Relaxed structures: RbKO

In RbKO, every O atom was replaced by S or Se. Each began in the structure of RbKO, and the atoms and the lattice relaxed within its symmetry.

RbKO (P42/mmc), relaxed in PBEsol (VASP):
{"group": "P4_2/mmc", "cell": {"a": 4.619, "c": 6.551}, "sites": [["K", "2f", 0.5, 0.5, 0.25], ["O", "2c", 0, 0.5, 0], ["Rb", "2e", 0, 0, 0.25]]}

RbKO (P42/mmc), relaxed in MS-B86bl (VASP):
{"group": "P4_2/mmc", "cell": {"a": 4.783, "c": 6.783}, "sites": [["K", "2f", 0.5, 0.5, 0.25], ["O", "2c", 0, 0.5, 0], ["Rb", "2e", 0, 0, 0.25]]}

RbKS (P42/mmc), relaxed in PBEsol (VASP):
{"group": "P4_2/mmc", "cell": {"a": 5.323, "c": 7.522}, "sites": [["K", "2f", 0.5, 0.5, 0.25], ["Rb", "2e", 0, 0, 0.25], ["S", "2c", 0, 0.5, 0]]}

RbKS (P42/mmc), relaxed in MS-B86bl (VASP):
{"group": "P4_2/mmc", "cell": {"a": 5.5, "c": 7.778}, "sites": [["K", "2f", 0.5, 0.5, 0.25], ["Rb", "2e", 0, 0, 0.25], ["S", "2c", 0, 0.5, 0]]}

RbKSe (P42/mmc), relaxed in PBEsol (VASP):
{"group": "P4_2/mmc", "cell": {"a": 5.519, "c": 7.798}, "sites": [["K", "2f", 0.5, 0.5, 0.25], ["Rb", "2e", 0, 0, 0.25], ["Se", "2c", 0, 0.5, 0]]}

RbKSe (P42/mmc), relaxed in MS-B86bl (VASP):
{"group": "P4_2/mmc", "cell": {"a": 5.705, "c": 8.065}, "sites": [["K", "2f", 0.5, 0.5, 0.25], ["Rb", "2e", 0, 0, 0.25], ["Se", "2c", 0, 0.5, 0]]}
